Relaxed structures: Ge3SiO8

In Ge3SiO8, one Ge atom in 6 (site 2 of 2) was replaced by Al, In or Sb. All runs used one cell of 24 atoms, in which the atoms and the lattice relaxed.

Al substituting for Ge (site 2 of 2) in Ge3SiO8 (C2), 1 in 6, spin-polarized, relaxed in r2SCAN:
{"group": "C2", "cell": {"a": 15.704, "b": 7.133, "c": 7.139, "beta": 117.01}, "sites": [["Al", "2a", 0, 0.0691, 0], ["Ge", "2b", 0, 0.566, 0.5], ["Ge", "4c", 0.1265, 0.7471, 0.9429], ["Ge", "4c", 0.1277, 0.252, 0.4483], ["O", "4c", 0.0199, 0.7061, 0.716], ["O", "4c", 0.0243, 0.2105, 0.2176], ["O", "4c", 0.1029, 0.9366, 0.0635], ["O", "4c", 0.1055, 0.4387, 0.5778], ["O", "4c", 0.1561, 0.5543, 0.11], ["O", "4c", 0.1563, 0.0597, 0.6156], ["O", "4c", 0.2242, 0.7937, 0.897], ["O", "4c", 0.2268, 0.3027, 0.4094], ["Si", "4c", 0.2496, 0.931, 0.7485]]}

Al substituting for Ge (site 2 of 2) in Ge3SiO8 (C2), 1 in 6, spin-polarized, relaxed in PBEsol:
{"group": "C2", "cell": {"a": 15.851, "b": 7.165, "c": 7.172, "beta": 116.9}, "sites": [["Al", "2a", 0, 0.0661, 0], ["Ge", "2b", 0, 0.563, 0.5], ["Ge", "4c", 0.1262, 0.7474, 0.9401], ["Ge", "4c", 0.1274, 0.2522, 0.4453], ["O", "4c", 0.0197, 0.7044, 0.7154], ["O", "4c", 0.0248, 0.2093, 0.2166], ["O", "4c", 0.1027, 0.9356, 0.0615], ["O", "4c", 0.1056, 0.4378, 0.5777], ["O", "4c", 0.1563, 0.5547, 0.1081], ["O", "4c", 0.1565, 0.0612, 0.6151], ["O", "4c", 0.2238, 0.7941, 0.8947], ["O", "4c", 0.2268, 0.3053, 0.4097], ["Si", "4c", 0.2495, 0.9335, 0.7482]]}

In substituting for Ge (site 2 of 2) in Ge3SiO8 (C2), 1 in 6, spin-polarized, relaxed in r2SCAN (doubtful):
{"group": "C2", "cell": {"a": 15.684, "b": 7.138, "c": 7.157, "beta": 115.45}, "sites": [["Ge", "2b", 0, 0.5733, 0.5], ["Ge", "4c", 0.125, 0.7273, 0.934], ["Ge", "4c", 0.1319, 0.2619, 0.4737], ["In", "2a", 0, 0.0869, 0], ["O", "4c", 0.017, 0.7144, 0.7147], ["O", "4c", 0.0263, 0.2206, 0.2646], ["O", "4c", 0.1084, 0.4569, 0.5935], ["O", "4c", 0.1167, 0.9157, 0.0812], ["O", "4c", 0.1481, 0.5245, 0.0829], ["O", "4c", 0.1697, 0.0798, 0.6533], ["O", "4c", 0.2219, 0.7766, 0.8839], ["O", "4c", 0.227, 0.3136, 0.4164], ["Si", "4c", 0.2465, 0.4284, 0.2441]]}

In substituting for Ge (site 2 of 2) in Ge3SiO8 (C2), 1 in 6, spin-polarized, relaxed in PBEsol:
{"group": "C2", "cell": {"a": 16.129, "b": 7.14, "c": 7.226, "beta": 116.36}, "sites": [["Ge", "2b", 0, 0.5716, 0.5], ["Ge", "4c", 0.1292, 0.733, 0.9312], ["Ge", "4c", 0.1307, 0.2636, 0.4648], ["In", "2a", 0, 0.0584, 0], ["O", "4c", 0.0201, 0.7149, 0.7154], ["O", "4c", 0.0275, 0.2204, 0.2505], ["O", "4c", 0.1062, 0.4533, 0.589], ["O", "4c", 0.1214, 0.9171, 0.0808], ["O", "4c", 0.1533, 0.5296, 0.0827], ["O", "4c", 0.167, 0.0781, 0.6426], ["O", "4c", 0.2214, 0.7716, 0.8696], ["O", "4c", 0.2265, 0.3229, 0.4224], ["Si", "4c", 0.2482, 0.4305, 0.2507]]}

Sb substituting for Ge (site 2 of 2) in Ge3SiO8 (C2), 1 in 6, spin-polarized, relaxed in r2SCAN:
{"group": "C2", "cell": {"a": 16.239, "b": 6.91, "c": 7.253, "beta": 114.01}, "sites": [["Ge", "2b", 0, 0.9308, 0.5], ["Ge", "4c", 0.1284, 0.2461, 0.8116], ["Ge", "4c", 0.1392, 0.7488, 0.3452], ["O", "4c", 0.0308, 0.2977, 0.8453], ["O", "4c", 0.0311, 0.7834, 0.3424], ["O", "4c", 0.0989, 0.0587, 0.6352], ["O", "4c", 0.1276, 0.5366, 0.2043], ["O", "4c", 0.1612, 0.443, 0.7084], ["O", "4c", 0.1616, 0.9434, 0.2208], ["O", "4c", 0.2223, 0.1822, 0.0261], ["O", "4c", 0.2271, 0.7291, 0.5811], ["Sb", "2a", 0, 0.4891, 0], ["Si", "4c", 0.2481, 0.0711, 0.2388]]}

Sb substituting for Ge (site 2 of 2) in Ge3SiO8 (C2), 1 in 6, spin-polarized, relaxed in PBEsol:
{"group": "C2", "cell": {"a": 16.317, "b": 6.947, "c": 7.225, "beta": 113.93}, "sites": [["Ge", "2a", 0, 0.4313, 0], ["Ge", "4c", 0.1286, 0.7447, 0.3107], ["Ge", "4c", 0.1385, 0.2511, 0.8445], ["O", "4c", 0.0295, 0.2831, 0.838], ["O", "4c", 0.0304, 0.7935, 0.3435], ["O", "4c", 0.0998, 0.5575, 0.1321], ["O", "4c", 0.1277, 0.04, 0.7012], ["O", "4c", 0.1607, 0.942, 0.2054], ["O", "4c", 0.161, 0.4467, 0.7201], ["O", "4c", 0.2237, 0.6808, 0.5243], ["O", "4c", 0.2266, 0.2314, 0.0821], ["Sb", "2b", 0, 0.9865, 0.5], ["Si", "4c", 0.2486, 0.5704, 0.739]]}
